Relaxed structures: ZnSnAs2

In ZnSnAs2, a fraction x of the Sn atoms was replaced by Ge. Every composition used one cell of 8 atoms with 2 of these sites, and the atoms and the lattice relaxed.

ZnSnAs2 (I-42d), relaxed in PBEsol (VASP):
{"group": "I-42d", "cell": {"a": 5.846, "c": 11.748}, "sites": [["As", "8d", 0.2244, 0.75, 0.125], ["Sn", "4b", 0, 0, 0.5], ["Zn", "4a", 0, 0, 0]]}

ZnSnAs2 (I-42d), relaxed in SOGGA11 (VASP):
{"group": "I-42d", "cell": {"a": 5.876, "c": 11.81}, "sites": [["As", "8d", 0.2273, 0.75, 0.125], ["Sn", "4b", 0, 0, 0.5], ["Zn", "4a", 0, 0, 0]]}

ZnSnAs2 (I-42d), relaxed in PBEsol+D3 (GPAW):
{"group": "I-42d", "cell": {"a": 5.783, "c": 11.64}, "sites": [["As", "8d", 0.2242, 0.75, 0.125], ["Sn", "4b", 0, 0, 0.5], ["Zn", "4a", 0, 0, 0]]}

ZnSnAs2 (I-42d), relaxed in HSEsol (VASP):
{"group": "I-42d", "cell": {"a": 5.813, "c": 11.662}, "sites": [["As", "8d", 0.2289, 0.75, 0.125], ["Sn", "4b", 0, 0, 0.5], ["Zn", "4a", 0, 0, 0]]}

ZnSnAs2 (I-42d), relaxed in LDA (SIESTA):
{"group": "I-42d", "cell": {"a": 5.828, "c": 11.732}, "sites": [["As", "8d", 0.2238, 0.75, 0.125], ["Sn", "4b", 0, 0, 0.5], ["Zn", "4a", 0, 0, 0]]}

Zn2SnGeAs4 (I-4), relaxed in PBEsol (VASP):
{"group": "I-4", "cell": {"a": 5.753, "c": 11.482}, "sites": [["As", "8g", 0.2361, 0.2368, 0.8698], ["Ge", "2d", 0, 0.5, 0.75], ["Sn", "2b", 0, 0, 0.5], ["Zn", "2a", 0, 0, 0], ["Zn", "2c", 0, 0.5, 0.25]]}

Zn2SnGeAs4 (I-4), relaxed in SOGGA11 (VASP):
{"group": "I-4", "cell": {"a": 5.787, "c": 11.492}, "sites": [["As", "8g", 0.2345, 0.2411, 0.8692], ["Ge", "2d", 0, 0.5, 0.75], ["Sn", "2b", 0, 0, 0.5], ["Zn", "2a", 0, 0, 0], ["Zn", "2c", 0, 0.5, 0.25]]}

Zn2SnGeAs4 (I-4), relaxed in PBEsol+D3 (GPAW):
{"group": "I-4", "cell": {"a": 5.696, "c": 11.39}, "sites": [["As", "8g", 0.2362, 0.7634, 0.13], ["Ge", "2d", 0, 0.5, 0.75], ["Sn", "2b", 0, 0, 0.5], ["Zn", "2a", 0, 0, 0], ["Zn", "2c", 0, 0.5, 0.25]]}

Zn2SnGeAs4 (I-4), relaxed in HSEsol (VASP):
{"group": "I-4", "cell": {"a": 5.726, "c": 11.401}, "sites": [["As", "8g", 0.2362, 0.2409, 0.8699], ["Ge", "2d", 0, 0.5, 0.75], ["Sn", "2b", 0, 0, 0.5], ["Zn", "2a", 0, 0, 0], ["Zn", "2c", 0, 0.5, 0.25]]}

Zn2SnGeAs4 (I-4), relaxed in LDA (SIESTA):
{"group": "I-4", "cell": {"a": 5.741, "c": 11.475}, "sites": [["As", "8g", 0.2358, 0.7634, 0.1301], ["Ge", "2d", 0, 0.5, 0.75], ["Sn", "2b", 0, 0, 0.5], ["Zn", "2a", 0, 0, 0], ["Zn", "2c", 0, 0.5, 0.25]]}

ZnGeAs2 (I-42d), relaxed in SOGGA11 (VASP):
{"group": "I-42d", "cell": {"a": 5.699, "c": 11.163}, "sites": [["As", "8d", 0.2457, 0.75, 0.625], ["Ge", "4b", 0, 0, 0.5], ["Zn", "4a", 0, 0, 0]]}

ZnGeAs2 (I-42d), relaxed in PBEsol+D3 (GPAW):
{"group": "I-42d", "cell": {"a": 5.61, "c": 11.117}, "sites": [["As", "8d", 0.2478, 0.75, 0.125], ["Ge", "4b", 0, 0, 0.5], ["Zn", "4a", 0, 0, 0]]}

ZnGeAs2 (I-42d), relaxed in HSEsol (VASP):
{"group": "I-42d", "cell": {"a": 5.637, "c": 11.113}, "sites": [["As", "8d", 0.2474, 0.75, 0.625], ["Ge", "4b", 0, 0, 0.5], ["Zn", "4a", 0, 0, 0]]}

ZnGeAs2 (I-42d), relaxed in LDA (SIESTA):
{"group": "I-42d", "cell": {"a": 5.658, "c": 11.193}, "sites": [["As", "8d", 0.2475, 0.75, 0.125], ["Ge", "4b", 0, 0, 0.5], ["Zn", "4a", 0, 0, 0]]}
